Relaxed structures: IrSi

Films of IrSi with (010) faces were cut to different thicknesses. Each has the bulk's composition, and bare surfaces. The in-plane lattice was held at the bulk's, and all atoms relaxed.

The (010) surface of IrSi (Pnma), 4.9 Å film, relaxed in r2SCAN:
12
Lattice="6.2536 0 0 0 5.5372 0 0 0 16.2382" pbc="T T F"
Ir 4.933 0.065 6.482
Ir 4.448 2.834 6.482
Si 2.83 1.015 6.618
Si 0.297 3.784 6.618
Si 5.682 1.651 8.119
Ir 1.862 2.758 8.119
Si 3.699 4.42 8.119
Ir 1.264 5.527 8.119
Si 2.83 1.015 9.62
Si 0.297 3.784 9.62
Ir 4.933 0.065 9.756
Ir 4.448 2.834 9.756

The (010) surface of IrSi (Pnma), 4.9 Å film, relaxed in PBEsol:
12
Lattice="6.2558 0 0 0 5.5286 0 0 0 16.2382" pbc="T T F"
Ir 4.939 0.062 6.492
Ir 4.445 2.826 6.492
Si 2.832 1.02 6.618
Si 0.296 3.784 6.618
Si 5.692 1.648 8.119
Ir 1.857 2.747 8.119
Si 3.692 4.412 8.119
Ir 1.271 5.511 8.119
Si 2.832 1.02 9.621
Si 0.296 3.784 9.621
Ir 4.939 0.062 9.747
Ir 4.445 2.826 9.747

The (010) surface of IrSi (Pnma), 6.5 Å film, relaxed in r2SCAN:
16
Lattice="6.2536 0 0 0 5.5372 0 0 0 17.8574" pbc="T T F"
Si 2.862 1.065 6.588
Si 0.265 3.834 6.588
Ir 4.959 0.107 6.661
Ir 4.422 2.875 6.661
Ir 1.314 0.021 7.999
Ir 1.813 2.79 7.999
Si 5.846 1.762 8.101
Si 3.534 4.531 8.101
Si 2.719 1.007 9.756
Si 0.408 3.775 9.756
Ir 4.441 2.747 9.858
Ir 4.94 5.516 9.858
Ir 1.832 2.662 11.196
Ir 1.295 5.43 11.196
Si 5.989 1.703 11.269
Si 3.392 4.472 11.269

The (010) surface of IrSi (Pnma), 6.5 Å film, relaxed in PBEsol:
16
Lattice="6.2558 0 0 0 5.5286 0 0 0 17.8574" pbc="T T F"
Si 2.862 1.041 6.596
Si 0.266 3.805 6.596
Ir 4.962 0.081 6.697
Ir 4.421 2.845 6.697
Ir 1.825 2.75 8.027
Ir 1.303 5.515 8.027
Si 5.862 1.738 8.123
Si 3.522 4.502 8.123
Si 2.734 1.026 9.734
Si 0.394 3.791 9.734
Ir 4.952 0.014 9.83
Ir 4.431 2.778 9.83
Ir 1.834 2.683 11.16
Ir 1.293 5.448 11.16
Si 5.99 1.723 11.261
Si 3.394 4.488 11.261

The (010) surface of IrSi (Pnma), 8.1 Å film, relaxed in r2SCAN:
20
Lattice="6.2536 0 0 0 5.5372 0 0 0 19.4765" pbc="T T F"
Ir 4.954 0.094 6.546
Ir 4.427 2.863 6.546
Si 2.848 1.032 6.553
Si 0.279 3.801 6.553
Ir 1.831 2.756 7.99
Ir 1.296 5.525 7.99
Si 5.809 1.725 8.063
Si 3.572 4.493 8.063
Si 2.695 0.97 9.738
Ir 4.422 2.69 9.738
Si 0.432 3.738 9.738
Ir 4.958 5.459 9.738
Si 5.809 1.725 11.413
Si 3.572 4.493 11.413
Ir 1.831 2.756 11.486
Ir 1.296 5.525 11.486
Ir 4.954 0.094 12.93
Si 2.848 1.032 12.923
Ir 4.427 2.863 12.93
Si 0.279 3.801 12.923

The (010) surface of IrSi (Pnma), 8.1 Å film, relaxed in PBEsol:
20
Lattice="6.2558 0 0 0 5.5286 0 0 0 19.4765" pbc="T T F"
Si 2.863 1.006 6.593
Si 0.265 3.77 6.593
Ir 4.974 0.061 6.74
Ir 4.41 2.825 6.74
Si 5.888 1.736 8.141
Ir 1.831 2.721 8.063
Si 3.496 4.5 8.141
Ir 1.297 5.486 8.063
Ir 5.01 0.033 9.738
Si 2.725 1.007 9.738
Ir 4.374 2.797 9.738
Si 0.403 3.771 9.738
Si 5.888 1.736 11.335
Si 3.496 4.5 11.335
Ir 1.831 2.721 11.414
Ir 1.297 5.486 11.414
Ir 4.974 0.061 12.736
Ir 4.41 2.825 12.736
Si 2.863 1.006 12.883
Si 0.265 3.77 12.883

The (010) surface of IrSi (Pnma), 9.7 Å film, relaxed in r2SCAN:
24
Lattice="6.2536 0 0 0 5.5372 0 0 0 21.0956" pbc="T T F"
Si 2.862 1.047 6.581
Si 0.264 3.816 6.581
Ir 4.965 0.102 6.666
Ir 4.415 2.871 6.666
Ir 1.31 0.015 8.006
Ir 1.817 2.784 8.006
Si 5.863 1.768 8.1
Si 3.517 4.536 8.1
Ir 4.987 0.008 9.745
Si 2.722 1.005 9.741
Ir 4.393 2.776 9.745
Si 0.404 3.774 9.741
Si 5.849 1.763 11.355
Ir 1.86 2.761 11.351
Si 3.531 4.532 11.355
Ir 1.266 5.53 11.351
Si 2.736 1.001 12.996
Si 0.391 3.77 12.996
Ir 4.437 2.753 13.09
Ir 4.944 5.522 13.09
Ir 1.839 2.666 14.43
Ir 1.288 5.435 14.43
Si 5.989 1.721 14.515
Si 3.391 4.49 14.515

The (010) surface of IrSi (Pnma), 9.7 Å film, relaxed in PBEsol:
24
Lattice="6.2558 0 0 0 5.5286 0 0 0 21.0956" pbc="T T F"
Si 2.863 1.028 6.608
Si 0.265 3.792 6.608
Ir 4.972 0.083 6.722
Ir 4.412 2.847 6.722
Si 5.878 1.749 8.133
Ir 1.824 2.75 8.054
Si 3.505 4.513 8.133
Ir 1.304 5.514 8.054
Si 2.735 1.009 9.743
Si 0.393 3.773 9.743
Ir 4.995 0.028 9.76
Ir 4.388 2.792 9.76
Ir 1.868 2.737 11.335
Ir 1.26 5.501 11.335
Si 5.863 1.755 11.353
Si 3.521 4.52 11.353
Ir 4.952 0.015 13.042
Si 2.75 1.015 12.962
Ir 4.432 2.779 13.042
Si 0.378 3.78 12.962
Ir 1.844 2.681 14.373
Ir 1.284 5.446 14.373
Si 5.991 1.736 14.488
Si 3.393 4.501 14.488
